Relaxed structures: AlTaCSi

In AlTaCSi, one Si atom in 7 was replaced by Ga, Ge or Sb. All runs used one cell of 28 atoms, in which the atoms and the lattice relaxed.

Ga substituting for Si in AlTaCSi (R3m), 1 in 7, relaxed in PBE (VASP):
{"group": "R3", "cell": {"a": 8.083, "c": 19.909}, "sites": [["Al", "3a", 0, 0, 0.975], ["Al", "9b", 0.0472, 0.238, 0.6401], ["Al", "9b", 0.1431, 0.7137, 0.9742], ["C", "3a", 0, 0, 0.2554], ["C", "9b", 0.0479, 0.238, 0.9227], ["C", "9b", 0.143, 0.7147, 0.2552], ["Ga", "3a", 0, 0, 0.7468], ["Si", "9b", 0.0511, 0.2404, 0.4169], ["Si", "9b", 0.1334, 0.705, 0.7501], ["Ta", "3a", 0, 0, 0.5202], ["Ta", "9b", 0.0453, 0.2371, 0.1867], ["Ta", "9b", 0.1418, 0.7149, 0.5216]]}

Ge substituting for Si in AlTaCSi (R3m), 1 in 7, relaxed in PBE (VASP):
{"group": "R3", "cell": {"a": 8.085, "c": 19.874}, "sites": [["Al", "3a", 0, 0, 0.0259], ["Al", "9b", 0.0476, 0.8097, 0.6923], ["Al", "9b", 0.1408, 0.4259, 0.0263], ["C", "3a", 0, 0, 0.7442], ["C", "9b", 0.0478, 0.8094, 0.4105], ["C", "9b", 0.1438, 0.429, 0.7445], ["Ge", "3a", 0, 0, 0.2525], ["Si", "9b", 0.0419, 0.8095, 0.9168], ["Si", "9b", 0.1452, 0.4334, 0.25], ["Ta", "3a", 0, 0, 0.4789], ["Ta", "9b", 0.048, 0.8085, 0.1463], ["Ta", "9b", 0.1422, 0.4287, 0.4796]]}

Sb substituting for Si in AlTaCSi (R3m), 1 in 7, relaxed in PBE (VASP):
{"group": "R3", "cell": {"a": 8.122, "c": 20.031}, "sites": [["Al", "3a", 0, 0, 0.9732], ["Al", "9b", 0.0506, 0.2475, 0.6383], ["Al", "9b", 0.1432, 0.714, 0.9745], ["C", "3a", 0, 0, 0.256], ["C", "9b", 0.0501, 0.237, 0.9216], ["C", "9b", 0.1429, 0.7154, 0.2571], ["Sb", "3a", 0, 0, 0.7448], ["Si", "9b", 0.0365, 0.221, 0.4175], ["Si", "9b", 0.1506, 0.7051, 0.7503], ["Ta", "3a", 0, 0, 0.5234], ["Ta", "9b", 0.0466, 0.238, 0.1876], ["Ta", "9b", 0.1395, 0.7148, 0.5206]]}
